Relaxed structures: ScAl2N3

One point defect at a time was put into ScAl2N3: N vacancy (next to 1 Al and 4 Sc); Al-on-Sc antisite; H interstitial. The perfect cell has 36 atoms. Its lattice was held, and the atoms relaxed.

A neutral N vacancy (next to 1 Al and 4 Sc) in ScAl2N3 (P-3m1), 36-atom cell, spin-polarized, relaxed in PBE (VASP):
{"group": "P31m", "cell": {"a": 6.076, "c": 12.666}, "sites": [["Al", "1a", 0, 0, 0.4214], ["Al", "1a", 0, 0, 0.7286], ["Al", "2b", "1/3", "2/3", 0.4211], ["Al", "2b", "1/3", "2/3", 0.74], ["Al", "3c", 0, 0.3362, 0.578], ["Al", "3c", 0, 0.3375, 0.262], ["N", "1a", 0, 0, 0.2677], ["N", "1a", 0, 0, 0.5769], ["N", "2b", "1/3", "2/3", 0.2653], ["N", "2b", "1/3", "2/3", 0.5811], ["N", "2b", "1/3", "2/3", 0.9021], ["N", "3c", 0, 0.3282, 0.736], ["N", "3c", 0, 0.3322, 0.0951], ["N", "3c", 0, 0.3355, 0.4219], ["Sc", "1a", 0, 0, 0.1002], ["Sc", "2b", "1/3", "2/3", 0.0887], ["Sc", "3c", 0, 0.3245, 0.9077]]}

A neutral Al-on-Sc antisite in ScAl2N3 (P-3m1), 36-atom cell, relaxed in PBE (VASP):
{"group": "P31m", "cell": {"a": 6.076, "c": 12.666}, "sites": [["Al", "1a", 0, 0, 0.2628], ["Al", "1a", 0, 0, 0.5786], ["Al", "1a", 0, 0, 0.8933], ["Al", "2b", "1/3", "2/3", 0.2638], ["Al", "2b", "1/3", "2/3", 0.5794], ["Al", "3c", 0, 0.6654, 0.422], ["Al", "3c", 0, 0.6691, 0.738], ["N", "1a", 0, 0, 0.1058], ["N", "1a", 0, 0, 0.4205], ["N", "1a", 0, 0, 0.7369], ["N", "2b", "1/3", "2/3", 0.0877], ["N", "2b", "1/3", "2/3", 0.4229], ["N", "2b", "1/3", "2/3", 0.7361], ["N", "3c", 0, 0.6602, 0.2657], ["N", "3c", 0, 0.6682, 0.5802], ["N", "3c", 0, 0.6908, 0.905], ["Sc", "2b", "1/3", "2/3", 0.908], ["Sc", "3c", 0, 0.6719, 0.091]]}

A neutral H interstitial in ScAl2N3 (P-3m1), 36-atom cell, spin-polarized, relaxed in PBE (VASP):
{"group": "P-31m", "cell": {"a": 6.076, "c": 12.666}, "sites": [["Al", "6k", 0, 0.3329, 0.4217], ["Al", "6k", 0, 0.3357, 0.7367], ["H", "1a", 0, 0, 0], ["N", "6k", 0, 0.3314, 0.2656], ["N", "6k", 0, 0.3338, 0.5788], ["N", "6k", 0, 0.3434, 0.9028], ["Sc", "6k", 0, 0.3261, 0.0922]]}
